Relaxed structures: Sb2Se2Te

A uniaxial stress strained Sb2Se2Te along [1-100]. Positive strain is tensile. Indices refer to the conventional cell of the ordered crystal (R-3m). The atoms and the rest of the lattice relaxed, so that the only stress is the imposed one.

Sb2Se2Te (R-3m), -0.5% uniaxial strain along [1-100], relaxed in PBE+D3(BJ) (VASP):
{"group": "C2/m", "cell": {"a": 7.082, "b": 4.115, "c": 9.824, "beta": 103.72}, "sites": [["Sb", "4i", 0.0949, 0.5, 0.7854], ["Se", "4i", 0.2086, 0, 0.6258], ["Te", "2a", 0, 0, 0]]}

Sb2Se2Te (R-3m), -1% uniaxial strain along [1-100], relaxed in PBE+D3(BJ) (VASP):
{"group": "C2/m", "cell": {"a": 7.046, "b": 4.121, "c": 9.831, "beta": 103.45}, "sites": [["Sb", "4i", 0.0948, 0.5, 0.7855], ["Se", "4i", 0.2086, 0, 0.6259], ["Te", "2a", 0, 0, 0]]}

Sb2Se2Te (R-3m), -1.5% uniaxial strain along [1-100], relaxed in PBE+D3(BJ) (VASP):
{"group": "C2/m", "cell": {"a": 7.011, "b": 4.127, "c": 9.837, "beta": 103.17}, "sites": [["Sb", "4i", 0.0947, 0.5, 0.7855], ["Se", "4i", 0.2087, 0, 0.6258], ["Te", "2a", 0, 0, 0]]}

Sb2Se2Te (R-3m), -1.5% uniaxial strain along [1-100], other dimensions held, relaxed in PBE+D3(BJ) (VASP):
{"group": "C2/m", "cell": {"a": 7.011, "b": 4.109, "c": 9.808, "beta": 103.78}, "sites": [["Sb", "4i", 0.093, 0.5, 0.7848], ["Se", "4i", 0.2055, 0, 0.6242], ["Te", "2a", 0, 0, 0]]}
